Relaxed structures: RhAg2F8

Films of RhAg2F8 with (100) faces were cut to different thicknesses. Each has the bulk's composition, and bare surfaces. Indices refer to the conventional cell of the ordered crystal (C2/m). The in-plane lattice was held at the bulk's, and all atoms relaxed.

RhAg2F8 (C2/m), spin-polarized, relaxed in r2SCAN (doubtful):
{"group": "C2/m", "cell": {"a": 9.182, "b": 7.441, "c": 4.489, "beta": 93.67}, "sites": [["Ag", "4i", 0.1373, 0.5, 0.262], ["F", "4i", 0.0946, 0.5, 0.7543], ["F", "4i", 0.132, 0, 0.6859], ["F", "8j", 0.1185, 0.1808, 0.1832], ["Rh", "2a", 0, 0, 0]]}

The (100) surface of RhAg2F8 (C2/m), 4.8 Å film, spin-polarized, relaxed in PBEsol:
11
Lattice="4.3711 0 0 0 7.4256 0 0 0 15.9831" pbc="T T F"
F 1.449 3.713 6.63
F 1.511 0 6.78
Ag 3.693 0 6.817
F 3.674 2.317 7.065
F 3.674 5.108 7.065
Rh 0.23 3.713 7.992
F 1.156 2.317 8.918
F 1.156 5.108 8.918
Ag 1.138 0 9.166
F 3.32 0 9.204
F 3.381 3.713 9.353

The (100) surface of RhAg2F8 (C2/m), 4.8 Å film, spin-polarized, relaxed in r2SCAN (doubtful):
11
Lattice="4.4822 0 0 0 7.4424 0 0 0 15.9831" pbc="T T F"
F 1.53 3.721 6.714
F 1.511 0 6.795
Ag 3.744 0 6.815
F 3.833 2.326 7.024
F 3.833 5.116 7.024
Rh 0.235 3.721 7.992
F 1.121 2.326 8.96
F 1.121 5.116 8.96
Ag 1.209 0 9.168
F 3.442 0 9.188
F 3.424 3.721 9.269

The (100) surface of RhAg2F8 (C2/m), 9.6 Å film, spin-polarized, relaxed in PBEsol:
22
Lattice="4.3711 0 0 0 7.4256 0 0 0 20.8058" pbc="T T F"
F 1.371 3.713 6.359
F 3.634 2.3 6.944
F 3.634 5.126 6.944
Ag 3.782 0 7.018
F 1.589 0 7.189
Rh 0.24 3.713 7.801
F 1.175 2.356 8.702
F 1.175 5.07 8.702
F 3.381 3.713 9.248
Ag 1.429 0 9.427
F 3.608 0 9.382
F 1.452 3.713 11.424
Ag 3.631 3.713 11.379
F 1.679 0 11.557
F 3.885 1.357 12.104
F 3.885 6.069 12.104
Rh 0.449 0 13.005
F 3.471 3.713 13.616
Ag 1.278 3.713 13.788
F 1.426 1.413 13.862
F 1.426 6.013 13.862
F 3.689 0 14.446

The (100) surface of RhAg2F8 (C2/m), 9.6 Å film, spin-polarized, relaxed in r2SCAN (doubtful):
22
Lattice="4.4822 0 0 0 7.4424 0 0 0 20.8058" pbc="T T F"
F 1.516 3.721 6.481
F 3.85 2.298 6.926
F 3.85 5.145 6.926
Ag 3.949 0 7.055
F 1.702 0 7.255
Rh 0.296 3.721 7.833
F 1.171 2.355 8.79
F 1.171 5.088 8.79
F 3.462 3.721 9.191
F 3.778 0 9.41
Ag 1.556 0 9.464
Ag 3.633 3.721 11.342
F 1.411 3.721 11.396
F 1.727 0 11.615
F 4.018 1.366 12.015
F 4.018 6.076 12.015
Rh 0.41 0 12.973
F 3.487 3.721 13.55
Ag 1.24 3.721 13.751
F 1.338 1.423 13.88
F 1.338 6.019 13.88
F 3.673 0 14.325

The (100) surface of RhAg2F8 (C2/m), 14.5 Å film, spin-polarized, relaxed in PBEsol:
33
Lattice="4.3711 0 0 0 7.4256 0 0 0 25.6285" pbc="T T F"
F 1.344 3.713 6.422
Ag 3.763 0 6.913
F 1.569 0 7.055
F 3.619 2.318 7.061
F 3.619 5.107 7.061
Rh 0.255 3.713 7.899
F 1.238 2.367 8.773
F 1.238 5.059 8.773
Ag 1.435 0 9.285
F 3.614 0 9.258
F 3.465 3.713 9.404
F 1.72 0 11.399
Ag 3.787 3.713 11.57
F 1.599 3.713 11.814
F 3.9 1.351 11.887
F 3.9 6.075 11.887
Rh 0.459 0 12.814
F 1.389 1.351 13.742
F 1.389 6.075 13.742
F 3.69 3.713 13.815
Ag 1.503 3.713 14.059
F 3.57 0 14.23
F 1.825 3.713 16.225
Ag 3.855 0 16.343
F 1.676 0 16.37
F 4.052 2.367 16.856
F 4.052 5.059 16.856
Rh 0.663 3.713 17.729
F 3.72 0 18.574
F 1.671 2.318 18.568
F 1.671 5.107 18.568
Ag 1.527 0 18.716
F 3.946 3.713 19.207

The (100) surface of RhAg2F8 (C2/m), 14.5 Å film, spin-polarized, relaxed in r2SCAN (doubtful):
33
Lattice="4.4822 0 0 0 7.4424 0 0 0 25.6285" pbc="T T F"
F 1.575 3.721 6.578
Ag 4.021 0 7.01
F 3.92 2.314 7.08
F 3.92 5.129 7.08
F 1.773 0 7.208
Rh 0.402 3.721 7.97
F 1.33 2.37 8.902
F 1.33 5.073 8.902
F 3.899 0 9.346
Ag 1.68 0 9.393
F 3.635 3.721 9.379
F 1.858 0 11.502
Ag 3.875 3.721 11.576
F 4.1 1.353 11.823
F 1.64 3.721 11.827
F 4.1 6.089 11.823
Rh 0.471 0 12.814
F 1.324 1.353 13.806
F 3.784 3.721 13.802
F 1.324 6.089 13.806
F 3.566 0 14.127
Ag 1.549 3.721 14.052
Ag 3.744 0 16.236
F 1.789 3.721 16.249
F 1.525 0 16.283
F 4.094 2.37 16.727
F 4.094 5.073 16.727
Rh 0.54 3.721 17.658
F 3.651 0 18.421
F 1.504 2.314 18.549
F 1.504 5.129 18.549
Ag 1.403 0 18.619
F 3.849 3.721 19.05
